Relaxed structures: FeCr2S4

In FeCr2S4, every Cr atom was replaced by Ti, Mn or Ni. Each began in the structure of FeCr2S4, and the atoms and the lattice relaxed within its symmetry.

FeCr2S4 (Fd-3m), spin-polarized, not the ground state, relaxed in PBEsol (GPAW):
{"group": "Fd-3m", "origin": 2, "cell": {"a": 9.718}, "sites": [["Cr", "16d", 0, 0, 0.5], ["Fe", "8a", 0.125, 0.125, 0.125], ["S", "32e", 0.0064, 0.0064, 0.7436]]}

FeCr2S4 (Fd-3m), spin-polarized, not the ground state, relaxed in optB86b-vdW (VASP):
{"group": "Fd-3m", "origin": 2, "cell": {"a": 9.876}, "sites": [["Cr", "16d", 0, 0, 0.5], ["Fe", "8a", 0.125, 0.125, 0.125], ["S", "32e", 0.0073, 0.0073, 0.7427]]}

FeTi2S4 (Fd-3m), spin-polarized, not the ground state, relaxed in optB86b-vdW (VASP):
{"group": "Fd-3m", "origin": 2, "cell": {"a": 9.963}, "sites": [["Fe", "8a", 0.125, 0.125, 0.125], ["S", "32e", 0.0036, 0.0036, 0.7464], ["Ti", "16d", 0, 0, 0.5]]}

FeNi2S4 (Fd-3m), relaxed in PBEsol (GPAW):
{"group": "Fd-3m", "origin": 2, "cell": {"a": 9.258}, "sites": [["Fe", "8a", 0.125, 0.125, 0.125], ["Ni", "16d", 0, 0, 0.5], ["S", "32e", 0.0054, 0.0054, 0.7446]]}

FeNi2S4 (Fd-3m), relaxed in optB86b-vdW (VASP):
{"group": "Fd-3m", "origin": 2, "cell": {"a": 9.34}, "sites": [["Fe", "8a", 0.125, 0.125, 0.125], ["Ni", "16d", 0, 0, 0.5], ["S", "32e", 0.0049, 0.0049, 0.7451]]}

FeNi2S4 (Fd-3m), held on the lattice of FeCr2S4, spin-polarized, relaxed in PBEsol (GPAW) (doubtful):
{"group": "Fd-3m", "origin": 2, "cell": {"a": 9.718}, "sites": [["Fe", "8a", 0.125, 0.125, 0.125], ["Ni", "16d", 0, 0, 0.5], ["S", "32e", 0.009, 0.009, 0.741]]}

FeNi2S4 (Fd-3m), held on the lattice of FeCr2S4, spin-polarized, relaxed in optB86b-vdW (VASP) (doubtful):
{"group": "Fd-3m", "origin": 2, "cell": {"a": 9.877}, "sites": [["Fe", "8a", 0.125, 0.125, 0.125], ["Ni", "16d", 0, 0, 0.5], ["S", "32e", 0.009, 0.009, 0.741]]}
